Relaxed structures: Fe3Ge

A uniaxial stress strained Fe3Ge along [001]. Positive strain is tensile. The atoms and the rest of the lattice relaxed, so that the only stress is the imposed one.

Fe3Ge (Pm-3m), spin-polarized, relaxed in LDA (GPAW):
{"group": "Pm-3m", "cell": {"a": 3.538}, "sites": [["Fe", "3c", 0, 0.5, 0.5], ["Ge", "1a", 0, 0, 0]]}

Fe3Ge (Pm-3m), spin-polarized, relaxed in SCAN+rVV10 (VASP):
{"group": "Pm-3m", "cell": {"a": 3.635}, "sites": [["Fe", "3c", 0, 0.5, 0.5], ["Ge", "1a", 0, 0, 0]]}

Fe3Ge (Pm-3m), -2% uniaxial strain along [001], spin-polarized, relaxed in PBEsol (VASP):
{"group": "P4/mmm", "cell": {"a": 3.616, "c": 3.512}, "sites": [["Fe", "1c", 0.5, 0.5, 0], ["Fe", "2e", 0, 0.5, 0.5], ["Ge", "1a", 0, 0, 0]]}

Fe3Ge (Pm-3m), -2% uniaxial strain along [001], spin-polarized, relaxed in LDA (GPAW):
{"group": "P4/mmm", "cell": {"a": 3.57, "c": 3.467}, "sites": [["Fe", "1c", 0.5, 0.5, 0], ["Fe", "2e", 0, 0.5, 0.5], ["Ge", "1a", 0, 0, 0]]}

Fe3Ge (Pm-3m), -2% uniaxial strain along [001], spin-polarized, relaxed in r2SCAN (GPAW) (doubtful):
{"group": "P4/mmm", "cell": {"a": 3.707, "c": 3.603}, "sites": [["Fe", "1c", 0.5, 0.5, 0], ["Fe", "2e", 0, 0.5, 0.5], ["Ge", "1a", 0, 0, 0]]}

Fe3Ge (Pm-3m), -1% uniaxial strain along [001], spin-polarized, relaxed in PBEsol (VASP):
{"group": "P4/mmm", "cell": {"a": 3.6, "c": 3.548}, "sites": [["Fe", "1c", 0.5, 0.5, 0], ["Fe", "2e", 0, 0.5, 0.5], ["Ge", "1a", 0, 0, 0]]}

Fe3Ge (Pm-3m), -1% uniaxial strain along [001], spin-polarized, relaxed in LDA (GPAW):
{"group": "P4/mmm", "cell": {"a": 3.554, "c": 3.503}, "sites": [["Fe", "1c", 0.5, 0.5, 0], ["Fe", "2e", 0, 0.5, 0.5], ["Ge", "1a", 0, 0, 0]]}

Fe3Ge (Pm-3m), -1% uniaxial strain along [001], spin-polarized, relaxed in SCAN+rVV10 (VASP):
{"group": "P4/mmm", "cell": {"a": 3.648, "c": 3.598}, "sites": [["Fe", "1c", 0.5, 0.5, 0], ["Fe", "2e", 0, 0.5, 0.5], ["Ge", "1a", 0, 0, 0]]}

Fe3Ge (Pm-3m), -1% uniaxial strain along [001], spin-polarized, relaxed in r2SCAN (GPAW) (doubtful):
{"group": "P4/mmm", "cell": {"a": 3.692, "c": 3.64}, "sites": [["Fe", "1c", 0.5, 0.5, 0], ["Fe", "2e", 0, 0.5, 0.5], ["Ge", "1a", 0, 0, 0]]}

Fe3Ge (Pm-3m), +1% uniaxial strain along [001], spin-polarized, relaxed in PBEsol (VASP):
{"group": "P4/mmm", "cell": {"a": 3.569, "c": 3.62}, "sites": [["Fe", "1c", 0.5, 0.5, 0], ["Fe", "2e", 0, 0.5, 0.5], ["Ge", "1a", 0, 0, 0]]}

Fe3Ge (Pm-3m), +1% uniaxial strain along [001], spin-polarized, relaxed in LDA (GPAW):
{"group": "P4/mmm", "cell": {"a": 3.523, "c": 3.574}, "sites": [["Fe", "1c", 0.5, 0.5, 0], ["Fe", "2e", 0, 0.5, 0.5], ["Ge", "1a", 0, 0, 0]]}

Fe3Ge (Pm-3m), +1% uniaxial strain along [001], spin-polarized, relaxed in SCAN+rVV10 (VASP):
{"group": "P4/mmm", "cell": {"a": 3.623, "c": 3.671}, "sites": [["Fe", "1c", 0.5, 0.5, 0], ["Fe", "2e", 0, 0.5, 0.5], ["Ge", "1a", 0, 0, 0]]}

Fe3Ge (Pm-3m), +1% uniaxial strain along [001], spin-polarized, relaxed in r2SCAN (GPAW) (doubtful):
{"group": "P4/mmm", "cell": {"a": 3.663, "c": 3.713}, "sites": [["Fe", "1c", 0.5, 0.5, 0], ["Fe", "2e", 0, 0.5, 0.5], ["Ge", "1a", 0, 0, 0]]}

Fe3Ge (Pm-3m), +2% uniaxial strain along [001], spin-polarized, relaxed in PBEsol (VASP):
{"group": "P4/mmm", "cell": {"a": 3.555, "c": 3.656}, "sites": [["Fe", "1c", 0.5, 0.5, 0], ["Fe", "2e", 0, 0.5, 0.5], ["Ge", "1a", 0, 0, 0]]}

Fe3Ge (Pm-3m), +2% uniaxial strain along [001], spin-polarized, relaxed in r2SCAN (GPAW) (doubtful):
{"group": "P4/mmm", "cell": {"a": 3.65, "c": 3.75}, "sites": [["Fe", "1c", 0.5, 0.5, 0], ["Fe", "2e", 0, 0.5, 0.5], ["Ge", "1a", 0, 0, 0]]}

Fe3Ge (Pm-3m), +2% uniaxial strain along [001], other dimensions held, spin-polarized, relaxed in PBEsol (VASP):
{"group": "P4/mmm", "cell": {"a": 3.584, "c": 3.656}, "sites": [["Fe", "1c", 0.5, 0.5, 0], ["Fe", "2e", 0, 0.5, 0.5], ["Ge", "1a", 0, 0, 0]]}

Fe3Ge (Pm-3m), +2% uniaxial strain along [001], other dimensions held, spin-polarized, relaxed in LDA (GPAW):
{"group": "P4/mmm", "cell": {"a": 3.538, "c": 3.609}, "sites": [["Fe", "1c", 0.5, 0.5, 0], ["Fe", "2e", 0, 0.5, 0.5], ["Ge", "1a", 0, 0, 0]]}

Fe3Ge (Pm-3m), +2% uniaxial strain along [001], other dimensions held, spin-polarized, relaxed in SCAN+rVV10 (VASP):
{"group": "P4/mmm", "cell": {"a": 3.635, "c": 3.708}, "sites": [["Fe", "1c", 0.5, 0.5, 0], ["Fe", "2e", 0, 0.5, 0.5], ["Ge", "1a", 0, 0, 0]]}

Fe3Ge (Pm-3m), +2% uniaxial strain along [001], other dimensions held, spin-polarized, relaxed in r2SCAN (GPAW) (doubtful):
{"group": "P4/mmm", "cell": {"a": 3.677, "c": 3.75}, "sites": [["Fe", "1c", 0.5, 0.5, 0], ["Fe", "2e", 0, 0.5, 0.5], ["Ge", "1a", 0, 0, 0]]}
